Relaxed structures: Ba2Bi2O5

In Ba2Bi2O5, every Bi atom was replaced by As or Sb. Each began in the structure of Ba2Bi2O5, and the atoms and the lattice relaxed within its symmetry.

Ba2Bi2O5 (P21/c), relaxed in PBE (VASP):
{"group": "P2_1/c", "cell": {"a": 7.57, "b": 7.496, "c": 6.379, "beta": 101.08}, "sites": [["Ba", "4e", 0.1342, 0.5736, 0.2805], ["Bi", "4e", 0.3693, 0.117, 0.2648], ["O", "2b", 0.5, 0, 0], ["O", "4e", 0.1785, 0.5889, 0.7172], ["O", "4e", 0.2001, 0.2169, 0.5417]]}
